Ca3Cr2O7 (Cmc21)

The starting structure is Materials Project mp-1377823.

VASP relaxed the atoms and the lattice in PBE+U, with PBE PAW potentials (O, Ca_pv, Cr_pv), a 520 eV cutoff, Gaussian smearing of 0.05 eV, U = 3.7 eV on Cr d and 5×5×4 k-points along the computed cell's own vectors. r2SCAN was run once at that geometry, with no U, from the same starting spins. Its potential for Cr has the 3p shell in the core. The spins are collinear and spin–orbit coupling is left out, so no moment has an orbital part. An atom's moment is the part within a sphere round it, so the atoms' moments needn't add up to the cell's. In a test, such moments on V to Ni lay typically 0.2 to 0.4 μB from measured ordered moments. In a test, a search of spin orders like the one below ended with antiparallel spins for three in four known antiferromagnets, and with parallel ones for seven in eight ferromagnets.

Computing times, on virtual CPUs of a shared Intel Xeon server
Method | k-points | Work | Runs | Total CPU time
PBE+U (VASP) | 5×5×4 | 1 cell of 24 atoms, relaxed | 8 | 23 h
r2SCAN (VASP) | 5×5×4 | 1 cell of 24 atoms, fixed geometry | 1 | 4.3 h
A total includes any relaxation, mostly from another method's geometry, and further runs for band edges, spin states, other properties or references, whose cells and meshes can differ.

The PBE+U formation energy is against the pure elements, each relaxed by the same method but with no U on Cr. It includes the fitted corrections of Wang et al. (2021) that the Materials Project uses: −0.687 eV for each O and −1.999 eV for each Cr. In a test on known compounds, such values lay typically 0.05 eV per atom from measured enthalpies, and over 0.18 in one case of ten. It doesn't show whether the crystal is stable against other compounds.

Net spin moment of the 24-atom cell: PBE+U gives 0.00 μB, r2SCAN gives 0.01 μB
Formation energy: PBE+U gives −2.751 eV/atom
Volume: PBE+U gives 11.72 Å³ per atom

In PBE+U the state given has antiparallel spins that cancel, and a gap at the computed k-points. Its spins started with sizes of 4 μB on Cr. The crystal was first relaxed from a start with parallel spins, and two other patterns of signs were then tried at that geometry. The lower lay 13 meV per atom of Cr below the first state, so it was relaxed in its turn and is the one given. The first had parallel spins, with a net moment of 8.00 μB for this cell. An order that wasn't tried may lie lower. The relaxation kept the symmetry of the atoms and their starting spins. Any distortions of under 0.02 Å were then averaged out.

The crystal is orthorhombic (Cmc21). Its 24-atom cell in fractional coordinates:
a, b, c = 9.979, 9.979, 5.408 Å; α, β, γ = 90°, 90°, 31.47°
O 0.3188 0.6812 0.2636
O 0.6812 0.3188 0.7636
O 0.9962 0.6104 0.2344
O 0.0038 0.3896 0.7344
O 0.6104 0.9962 0.7344
O 0.3896 0.0038 0.2344
O 0.347 0.4303 0.5323
O 0.653 0.5697 0.0323
O 0.4303 0.347 0.0323
O 0.5697 0.653 0.5323
O 0.874 0.9581 0.4699
O 0.126 0.0419 0.9699
O 0.0419 0.126 0.4699
O 0.9581 0.874 0.9699
Ca 0.7574 0.2426 0.2128
Ca 0.2426 0.7574 0.7128
Ca 0.5749 0.054 0.2838
Ca 0.4251 0.946 0.7838
Ca 0.946 0.4251 0.2838
Ca 0.054 0.5749 0.7838
Cr 0.8472 0.3506 0.7515
Cr 0.1528 0.6494 0.2515
Cr 0.3506 0.8472 0.2515
Cr 0.6494 0.1528 0.7515

Spin moments in μB, in the same order of atoms:
PBE+U: 0.00 0.00 −0.02 −0.02 0.02 0.02 −0.02 −0.02 0.02 0.02 0.02 0.02 −0.02 −0.02 0.00 0.00 0.00 0.00 0.00 0.00 2.04 2.04 −2.04 −2.04
r2SCAN: 0.00 0.00 −0.02 −0.02 0.02 0.02 −0.03 −0.03 0.03 0.03 0.03 0.03 −0.03 −0.03 0.00 0.00 0.00 0.00 0.00 0.00 1.94 1.94 −1.94 −1.94